Relaxed structures: WMoRuNi

One point defect at a time was put into WMoRuNi: W-on-Ni antisite; Ni-on-W antisite. The perfect cell has 32 atoms. Its lattice was held, and the atoms relaxed.

WMoRuNi (Pmmm), relaxed in PBEsol:
{"group": "Pmmm", "cell": {"a": 3.783, "b": 3.788, "c": 3.801}, "sites": [["Mo", "1f", 0.5, 0.5, 0], ["Ni", "1g", 0, 0.5, 0.5], ["Ru", "1d", 0.5, 0, 0.5], ["W", "1a", 0, 0, 0]]}

WMoRuNi (Pmmm), relaxed in r2SCAN+rVV10:
{"group": "Pmmm", "cell": {"a": 3.79, "b": 3.794, "c": 3.809}, "sites": [["Mo", "1f", 0.5, 0.5, 0], ["Ni", "1g", 0, 0.5, 0.5], ["Ru", "1d", 0.5, 0, 0.5], ["W", "1a", 0, 0, 0]]}

A neutral W-on-Ni antisite in WMoRuNi (Pmmm), 32-atom cell, relaxed in r2SCAN:
{"group": "Fmmm", "cell": {"a": 7.64, "b": 15.193, "c": 15.219}, "sites": [["Mo", "16k", 0.25, 0.1258, 0.25], ["Mo", "16o", 0.2421, 0.1265, 0], ["Ni", "4a", 0, 0, 0], ["Ni", "8c", 0, 0.25, 0.25], ["Ni", "8h", 0, 0.2479, 0.5], ["Ni", "8i", 0, 0, 0.2518], ["Ru", "16m", 0, 0.1267, 0.1265], ["Ru", "16m", 0, 0.1268, 0.3728], ["W", "4b", 0, 0, 0.5], ["W", "16j", 0.25, 0.25, 0.1256], ["W", "16n", 0.2415, 0, 0.1272]]}

A neutral W-on-Ni antisite in WMoRuNi (Pmmm), 32-atom cell, relaxed in PBEsol:
{"group": "Fmmm", "cell": {"a": 7.601, "b": 15.133, "c": 15.154}, "sites": [["Mo", "16k", 0.25, 0.1258, 0.25], ["Mo", "16o", 0.2425, 0.1264, 0], ["Ni", "4a", 0, 0, 0], ["Ni", "8c", 0, 0.25, 0.25], ["Ni", "8h", 0, 0.2479, 0.5], ["Ni", "8i", 0, 0, 0.2518], ["Ru", "16m", 0, 0.1267, 0.3728], ["Ru", "16m", 0, 0.1267, 0.1264], ["W", "4b", 0, 0, 0.5], ["W", "16j", 0.25, 0.25, 0.1256], ["W", "16n", 0.2418, 0, 0.1271]]}

A neutral W-on-Ni antisite in WMoRuNi (Pmmm), 32-atom cell, relaxed in r2SCAN+rVV10:
{"group": "Fmmm", "cell": {"a": 7.619, "b": 15.159, "c": 15.176}, "sites": [["Mo", "16k", 0.25, 0.1258, 0.25], ["Mo", "16o", 0.2421, 0.1266, 0], ["Ni", "4a", 0, 0, 0], ["Ni", "8c", 0, 0.25, 0.25], ["Ni", "8h", 0, 0.2479, 0.5], ["Ni", "8i", 0, 0, 0.2518], ["Ru", "16m", 0, 0.1267, 0.1265], ["Ru", "16m", 0, 0.1268, 0.3727], ["W", "4b", 0, 0, 0.5], ["W", "16j", 0.25, 0.25, 0.1256], ["W", "16n", 0.2415, 0, 0.1272]]}

A neutral Ni-on-W antisite in WMoRuNi (Pmmm), 32-atom cell, relaxed in r2SCAN:
{"group": "Fmmm", "cell": {"a": 7.64, "b": 15.193, "c": 15.219}, "sites": [["Mo", "16m", 0, 0.124, 0.1224], ["Mo", "16m", 0, 0.125, 0.3748], ["Ni", "4a", 0, 0, 0], ["Ni", "16j", 0.25, 0.25, 0.1251], ["Ni", "16n", 0.2467, 0, 0.124], ["Ru", "16k", 0.25, 0.1252, 0.25], ["Ru", "16o", 0.2486, 0.1233, 0], ["W", "4b", 0, 0, 0.5], ["W", "8c", 0, 0.25, 0.25], ["W", "8h", 0, 0.2471, 0.5], ["W", "8i", 0, 0, 0.2517]]}

A neutral Ni-on-W antisite in WMoRuNi (Pmmm), 32-atom cell, relaxed in PBEsol:
{"group": "Fmmm", "cell": {"a": 7.601, "b": 15.133, "c": 15.154}, "sites": [["Mo", "16m", 0, 0.1238, 0.1225], ["Mo", "16m", 0, 0.1251, 0.375], ["Ni", "4a", 0, 0, 0], ["Ni", "16j", 0.25, 0.25, 0.1251], ["Ni", "16n", 0.2472, 0, 0.1241], ["Ru", "16k", 0.25, 0.1252, 0.25], ["Ru", "16o", 0.2486, 0.1234, 0], ["W", "4b", 0, 0, 0.5], ["W", "8c", 0, 0.25, 0.25], ["W", "8h", 0, 0.2475, 0.5], ["W", "8i", 0, 0, 0.2516]]}

A neutral Ni-on-W antisite in WMoRuNi (Pmmm), 32-atom cell, relaxed in r2SCAN+rVV10:
{"group": "Fmmm", "cell": {"a": 7.619, "b": 15.159, "c": 15.176}, "sites": [["Mo", "16m", 0, 0.1239, 0.1224], ["Mo", "16m", 0, 0.125, 0.3749], ["Ni", "4a", 0, 0, 0], ["Ni", "16j", 0.25, 0.25, 0.1251], ["Ni", "16n", 0.2467, 0, 0.124], ["Ru", "16k", 0.25, 0.1252, 0.25], ["Ru", "16o", 0.2485, 0.1233, 0], ["W", "4b", 0, 0, 0.5], ["W", "8c", 0, 0.25, 0.25], ["W", "8h", 0, 0.2472, 0.5], ["W", "8i", 0, 0, 0.2517]]}
